Au3Y3Se5S (R3)

This crystal was built from AuInS2 (P3m1; itself made from CdTe by substitution) by replacing In by Y, then replacing 83.3% of the S by Se in an ordered pattern.

Method
The geometry is from PBE (420 eV cutoff) under symmetry constraints. Single-point runs followed with the hybrid HSE06. Values from the machine-learned potential PET-OMat-S follow a separate relaxation.

Computing times, on virtual CPUs of a shared Intel Xeon (Granite Rapids) server
Method | k-points | One run
PBE | 4×4×4 | 1.9 min on 1 CPU
HSE06 | 2×2×2 | 4.9 min on 1 CPU
PET-OMat-S | n/a | 1 s on 1 CPU
One run is the wall time to compute the 12-atom cell from scratch, at fixed geometry with those k-points, plus any analysis of its bands, orbitals and charges, which differs between methods.

The formation energy's elemental references include the S8 molecule.

Structure
The crystal is trigonal (R3). Its primitive cell in extended XYZ format, in Å:
12
Lattice="-2.2661 -3.925 6.132 4.5322 0 6.132 -2.2661 3.925 6.132" pbc="T T T"
Se -2.269 -1.284 9.055
Se -0.019 2.602 9.055
Se 2.289 -1.318 9.055
Se 0 -2.617 11.624
Se 2.266 1.308 11.605
S -2.266 1.308 11.787
Y -2.217 -1.332 6.334
Y -0.004 2.671 6.334
Y 2.221 -1.339 6.334
Au 0 -2.617 8.274
Au 2.266 1.308 8.165
Au -2.266 1.308 8.153

Stability
At 0 K, PBE finds no imaginary vibration at the zone centre. Its PBE energy of mixing from AuYS2 and AuYSe2 in the P3m1 structure is −17 meV/atom.

Properties
Property | PBE | HSE06 | PET-OMat-S
Band gap (eV) | 0.00 | 0.65 | n/a
Formation energy (eV/atom) | −1.043 | n/a | −1.048
Volume per atom (Å³) | 27.27 | n/a | 27.37
Bulk modulus (GPa) | 36 | n/a | 33

It has no band gap in PBE.